Computed properties of Ta2TiMoP4 (P3m1)

This crystal was derived from Ta2NbMoP4 (P3m1; itself made from MoP by substitution) by replacing Nb by Ti.

The geometry is from r2SCAN (500 eV cutoff) under symmetry constraints. Values from the hybrid HSE06, PBEsol and the machine-learned potential PET-MAD-S 1.6 follow a separate relaxation.

Computing times, on virtual CPUs of a shared AMD EPYC server
Method | k-points | One run
r2SCAN | 13×13×3 | 56 s on 1 CPU
PBEsol | 13×13×3 | 32 s on 1 CPU
r2SCAN+SOC | 13×13×3 | 1.9 min on 1 CPU
HSE06 | 11×11×3 | 46 s on 6 CPUs
PET-MAD-S 1.6 | n/a | under 1 s on 1 CPU
One run is the wall time to compute the 8-atom cell from scratch, at fixed geometry with those k-points, plus any analysis of its bands, orbitals and charges, which differs between methods.

The formation energy's elemental references include orthorhombic P. HSE06 tends to make a metal's bands too wide and its moments too large, so a GGA is often nearer to measurement. The density of states is a broadened average over interpolated bands, and can be 20% or more from the value at the Fermi level itself.

{"space_group": "P3m1 (No. 156)", "abc_angstrom": [3.284, 3.284, 13.141], "angles": [90, 90, 120], "sites": [["P", "1b", 0.3333, 0.6667, 0.1227], ["P", "1b", 0.3333, 0.6667, 0.3767], ["P", "1b", 0.3333, 0.6667, 0.6305], ["P", "1b", 0.3333, 0.6667, 0.8698], ["Ti", "1a", 0, 0, 0.9987], ["Mo", "1a", 0, 0, 0.7503], ["Ta", "1a", 0, 0, 0.2486], ["Ta", "1a", 0, 0, 0.5028]]}

Property | r2SCAN | HSE06 | PBEsol | PET-MAD-S 1.6
Formation energy (eV/atom) | −0.968 | −1.023 | −0.990 | −0.990
Volume per atom (Å³) | 15.35 | 15.10 | 14.98 | 15.19
Bulk modulus (GPa) | n/a | n/a | 199 | 160
Density of states at E_F (states/eV per atom) | 0.32 | 0.22 | 0.34 | n/a
Shear modulus (GPa) | n/a | n/a | 124 | 116
Debye temperature from elasticity (K) | n/a | n/a | 506 | 489
Highest phonon at Γ (cm⁻¹) | n/a | n/a | 416 | 409

It has no band gap in r2SCAN, and the states at the Fermi level are mainly Ti d and Ta d. It has none in HSE06 either.

At 0 K, r2SCAN finds no imaginary vibration in a supercell of 400 atoms.